Trigonal HfZrRuN3 from first principles

This crystal was built from HfZrTiN3 (P3m1; itself made from HfN by substitution) by replacing Ti by Ru.

We optimised the atoms and lattice with plane-wave r2SCAN in our DFT code, keeping the symmetry. For comparison we relaxed it with PBEsol (our DFT code).

Computing times, on virtual CPUs of a shared AMD EPYC server
Method | k-points | One run
r2SCAN (our DFT code) | 15×15×5 | 92 s on 1 CPU
r2SCAN (VASP) | 15×15×5 | not given
PBEsol (our DFT code) | 15×15×5 | 46 s on 1 CPU
SCAN (VASP) | 15×15×5 | not given
mBEEF (VASP) | 15×15×5 | not given
HSE06 (our DFT code) | 12×12×4 | 94 s on 4 CPUs
HSEsol (our DFT code) | 12×12×4 | 1.7 min on 4 CPUs
PBEsol+DMFT (w2dynamics) | 20×20×8 | not given
One run is the wall time to compute the 6-atom cell from scratch, at fixed geometry with those k-points, plus any analysis of its bands, orbitals and charges, which differs between methods. DMFT's k-points and times are for primitive cells, which can have fewer atoms, and one run covers its bands and all the iterations of its loop.

The plasma energy is the unscreened one, from the bands' slopes on the Fermi surface, which was sampled on a fine grid of its own, and not on the k-mesh. It is not the plasmon's energy, which is shifted by transitions between bands. Among metals that have been measured, Drude fits to optical data mostly come within 10% of such values for simple and noble metals. They are up to about 40% lower for transition metals and their compounds, and lower still for strongly correlated ones. The mean over directions is a root mean square. Spin-orbit coupling can matter with Hf: in tests on metals with 5d elements, it lowered the plasma energy by 5% typically and 17% at most. The product ρλ of resistivity and mean free path follows from the Fermi surface alone, which was sampled on a fine grid of its own, and not on the k-mesh. It assumes one mean free path λ for all electrons, and gives neither ρ nor λ by itself. The smaller it is, the less resistivity a thin film's or wire's surfaces add. As a guide to real films it is rough: among metals that have been measured, fits to resistivity against thickness match it for some, and are larger for most, at times tenfold. The mean over directions is a harmonic one. Spin-orbit coupling can matter with Hf: in tests on W and Pt, it raised ρλ by 10 to 25%.

The crystal is trigonal (P3m1). Its primitive cell in extended XYZ format, in Å:
6
Lattice="3.2629 0 0 -1.6314 2.8257 0 0 0 7.1825" pbc="T T T"
N 0 1.884 5.948
N 0 0 3.488
N 1.631 0.942 1.381
Ru 0 1.884 2.368
Zr 0 0 0.125
Hf 1.631 0.942 4.646

Property | r2SCAN | PBEsol
Formation energy (eV/atom) | −1.194 | −1.176
Volume per atom (Å³) | 11.04 | 10.78
Drude plasma energy (mean over directions), in eV | 4.73 | 4.87
Resistivity times mean free path, ρλ (mean over directions), in 10⁻¹⁶ Ω m² | 12.10 | 12.36

It has no band gap in r2SCAN. It has none in HSE06 or HSEsol either. Dynamical mean-field theory (PBEsol+DMFT in w2dynamics; U = 4.8 eV and J = 0.62 eV on Ru d; a static U of 6 eV on N p) describes the paramagnet at 600 K. Such results depend on U and J, and some true Mott insulators stay metals. The paramagnet is a Fermi liquid. It has a mass enhancement of 1.0 and no large unscreened d moment.

At 0 K, the machine-learned potential PET-OMat-S finds no imaginary vibration in a supercell of 24 atoms.